Relaxed structures: La2O2S

A uniaxial stress strained La2O2S along [1-100]. Positive strain is tensile. Indices refer to the conventional cell of the ordered crystal (P-3m1). The atoms and the rest of the lattice relaxed, so that the only stress is the imposed one.

La2O2S (P-3m1), relaxed in LDA (CP2K):
{"group": "P-3m1", "cell": {"a": 4.006, "c": 6.839}, "sites": [["La", "2d", "1/3", "2/3", 0.2789], ["O", "2d", "1/3", "2/3", 0.6289], ["S", "1a", 0, 0, 0]]}

La2O2S (P-3m1), -1% uniaxial strain along [1-100], relaxed in r2SCAN (VASP):
{"group": "C2/m", "cell": {"a": 6.952, "b": 4.068, "c": 6.975, "beta": 90.04}, "sites": [["La", "4i", 0.1667, 0.5, 0.2805], ["O", "4i", 0.1678, 0.5, 0.6277], ["S", "2a", 0, 0, 0]]}

La2O2S (P-3m1), -1% uniaxial strain along [1-100], relaxed in PBEsol (GPAW):
{"group": "C2/m", "cell": {"a": 6.895, "b": 4.036, "c": 6.898, "beta": 90.07}, "sites": [["La", "4i", 0.1667, 0.5, 0.2795], ["O", "4i", 0.1679, 0.5, 0.6285], ["S", "2a", 0, 0, 0]]}

La2O2S (P-3m1), -1% uniaxial strain along [1-100], relaxed in LDA (CP2K):
{"group": "C2/m", "cell": {"a": 6.87, "b": 4.021, "c": 6.859, "beta": 90.08}, "sites": [["La", "4i", 0.1667, 0.5, 0.2789], ["O", "4i", 0.1679, 0.5, 0.6287], ["S", "2a", 0, 0, 0]]}

La2O2S (P-3m1), -2% uniaxial strain along [1-100], relaxed in r2SCAN (VASP):
{"group": "C2/m", "cell": {"a": 6.882, "b": 4.083, "c": 6.995, "beta": 90.1}, "sites": [["La", "4i", 0.1667, 0.5, 0.2805], ["O", "4i", 0.169, 0.5, 0.6276], ["S", "2a", 0, 0, 0]]}

La2O2S (P-3m1), -2% uniaxial strain along [1-100], relaxed in PBEsol (GPAW):
{"group": "C2/m", "cell": {"a": 6.825, "b": 4.051, "c": 6.918, "beta": 90.15}, "sites": [["La", "4i", 0.1667, 0.5, 0.2794], ["O", "4i", 0.1692, 0.5, 0.6283], ["S", "2a", 0, 0, 0]]}

La2O2S (P-3m1), -2% uniaxial strain along [1-100], relaxed in LDA (CP2K):
{"group": "C2/m", "cell": {"a": 6.8, "b": 4.037, "c": 6.878, "beta": 90.17}, "sites": [["La", "4i", 0.1667, 0.5, 0.2789], ["O", "4i", 0.1694, 0.5, 0.6284], ["S", "2a", 0, 0, 0]]}

La2O2S (P-3m1), -3% uniaxial strain along [1-100], relaxed in r2SCAN (VASP):
{"group": "C2/m", "cell": {"a": 6.812, "b": 4.099, "c": 7.015, "beta": 90.17}, "sites": [["La", "4i", 0.1667, 0.5, 0.2804], ["O", "4i", 0.1705, 0.5, 0.6275], ["S", "2a", 0, 0, 0]]}

La2O2S (P-3m1), -3% uniaxial strain along [1-100], relaxed in PBEsol (GPAW):
{"group": "C2/m", "cell": {"a": 6.756, "b": 4.068, "c": 6.938, "beta": 90.25}, "sites": [["La", "4i", 0.1667, 0.5, 0.2794], ["O", "4i", 0.1707, 0.5, 0.6281], ["S", "2a", 0, 0, 0]]}

La2O2S (P-3m1), -3% uniaxial strain along [1-100], relaxed in LDA (CP2K):
{"group": "C2/m", "cell": {"a": 6.731, "b": 4.054, "c": 6.897, "beta": 90.28}, "sites": [["La", "4i", 0.1667, 0.5, 0.2789], ["O", "4i", 0.171, 0.5, 0.628], ["S", "2a", 0, 0, 0]]}
